Crystal record: Cs3RbBi4H4 (P1)

This crystal was derived from CsAsH (C2/m) by replacing As by Bi, then replacing 25% of the Cs by Rb in an ordered pattern.

How was it computed?
VASP relaxed the cell in PBEsol, with PBE PAW potentials (H, Rb_sv, Cs_sv, Bi_d), a 520 eV cutoff, Gaussian smearing of 0.02 eV. That geometry also served for the hybrid HSE06 (VASP) and MS-PBEl (VASP).

Computing times, on virtual CPUs of a shared AMD EPYC server
Method | k-points | One run
PBEsol (VASP) | 4×3×3 | not given
MS-PBEl (VASP) | 4×3×3 | not given
r2SCAN (GPAW) | 4×3×3 | 12 min on 8 CPUs
ωB97X (VASP) | 2×2×2 | not given
HSE06 (VASP) | 2×2×2 | not given
One run is the wall time to compute the 12-atom cell from scratch, at fixed geometry with those k-points, plus any analysis of its bands, orbitals and charges, which differs between methods.

Spin-orbit coupling is left out of the properties listed below, though the crystal holds Bi. MS-PBEl is a meta-GGA “made simple”, meant for molecules on metals. MS-PBEl typically makes a semiconductor's gap 0.7 eV too narrow.

Where are the atoms?
The crystal is triclinic (P1). Its primitive cell in extended XYZ format, in Å:
12
Lattice="6.6705 -2.9923 0.0272 0.0174 6.0006 5.1282 0.0028 -6.0023 5.13" pbc="T T T"
H 4.355 -0.271 4.948
H 4.327 -5.664 5.044
H 2.347 -2.688 5.317
H 2.342 2.697 5.341
Bi 5.656 -6.099 6.268
Bi 5.645 0.102 6.228
Bi 1.074 3.095 4.045
Bi 1.06 -3.113 4.052
Rb 1.764 -0.031 1.32
Cs 1.715 0.001 6.495
Cs 4.884 -2.984 8.865
Cs 4.976 -3.009 3.789

What does the calculation predict?
Band gap (eV): PBEsol gives 0.06, HSE06 gives 0.70, MS-PBEl gives 0.44
Formation energy (eV/atom): PBEsol gives −0.164
Volume per atom (Å³): PBEsol gives 34.24
Harmonic-mean electron mass (m_e): MS-PBEl gives 0.414
Harmonic-mean hole mass (m_e): MS-PBEl gives 0.51

ωB97X typically makes a semiconductor's gap 4.2 eV too wide. The hybrid ωB97X in the program VASP disagrees on the band gap, giving 4.33 eV. The machine-learned potential MACE-MPA-0+D3(BJ) has no result, as it relaxes the crystal to another structure.